Relaxed structures: Si3N4

Hydrostatic pressure was applied to Si3N4. The atoms and the lattice relaxed at each pressure.

Si3N4 (I-43d), relaxed in PW91 (GPAW):
{"group": "I-43d", "cell": {"a": 6.501}, "sites": [["N", "16c", 0.0313, 0.0313, 0.0313], ["Si", "12b", 0, 0.25, 0.875]]}

Si3N4 (I-43d), relaxed in WC (SIESTA):
{"group": "I-43d", "cell": {"a": 6.477}, "sites": [["N", "16c", 0.0301, 0.0301, 0.0301], ["Si", "12b", 0, 0.25, 0.875]]}

Si3N4 (I-43d), at 4 GPa, relaxed in PBEsol (VASP):
{"group": "I-43d", "cell": {"a": 6.425}, "sites": [["N", "16c", 0.0302, 0.0302, 0.0302], ["Si", "12b", 0, 0.25, 0.875]]}

Si3N4 (I-43d), at 4 GPa, relaxed in WC (SIESTA):
{"group": "I-43d", "cell": {"a": 6.444}, "sites": [["N", "16c", 0.0294, 0.0294, 0.0294], ["Si", "12b", 0, 0.25, 0.875]]}

Si3N4 (I-43d), at 8 GPa, relaxed in PBEsol (VASP):
{"group": "I-43d", "cell": {"a": 6.394}, "sites": [["N", "16c", 0.0295, 0.0295, 0.0295], ["Si", "12b", 0, 0.25, 0.875]]}

Si3N4 (I-43d), at 8 GPa, relaxed in WC (SIESTA):
{"group": "I-43d", "cell": {"a": 6.411}, "sites": [["N", "16c", 0.0286, 0.0286, 0.0286], ["Si", "12b", 0, 0.25, 0.875]]}

Si3N4 (I-43d), at 12 GPa, relaxed in PBEsol (VASP):
{"group": "I-43d", "cell": {"a": 6.365}, "sites": [["N", "16c", 0.0287, 0.0287, 0.0287], ["Si", "12b", 0, 0.25, 0.875]]}

Si3N4 (I-43d), at 12 GPa, relaxed in WC (SIESTA):
{"group": "I-43d", "cell": {"a": 6.381}, "sites": [["N", "16c", 0.0277, 0.0277, 0.0277], ["Si", "12b", 0, 0.25, 0.875]]}

Si3N4 (I-43d), at 16 GPa, relaxed in PBEsol (VASP):
{"group": "I-43d", "cell": {"a": 6.338}, "sites": [["N", "16c", 0.0279, 0.0279, 0.0279], ["Si", "12b", 0, 0.25, 0.875]]}

Si3N4 (I-43d), at 16 GPa, relaxed in PW91 (GPAW):
{"group": "I-43d", "cell": {"a": 6.379}, "sites": [["N", "16c", 0.0288, 0.0288, 0.0288], ["Si", "12b", 0, 0.25, 0.875]]}

Si3N4 (I-43d), at 16 GPa, relaxed in r2SCAN (VASP):
{"group": "I-43d", "cell": {"a": 6.329}, "sites": [["N", "16c", 0.029, 0.029, 0.029], ["Si", "12b", 0, 0.25, 0.875]]}

Si3N4 (I-43d), at 16 GPa, relaxed in WC (SIESTA):
{"group": "I-43d", "cell": {"a": 6.352}, "sites": [["N", "16c", 0.0267, 0.0267, 0.0267], ["Si", "12b", 0, 0.25, 0.875]]}
